Relaxed structures: MgZrCl3

In MgZrCl3, every Zr atom was replaced by Ti or Hf. Each began in the structure of MgZrCl3, and the atoms and the lattice relaxed within its symmetry.

MgTiCl3 (Cmcm), held on the lattice of MgZrCl3, spin-polarized, relaxed in PBE (VASP):
{"group": "Cmcm", "cell": {"a": 4.907, "b": 13.482, "c": 6.399}, "sites": [["Cl", "4c", 0, 0.4936, 0.75], ["Cl", "8f", 0, 0.1712, 0.5106], ["Mg", "4c", 0, 0.0378, 0.25], ["Ti", "4c", 0, 0.3219, 0.25]]}
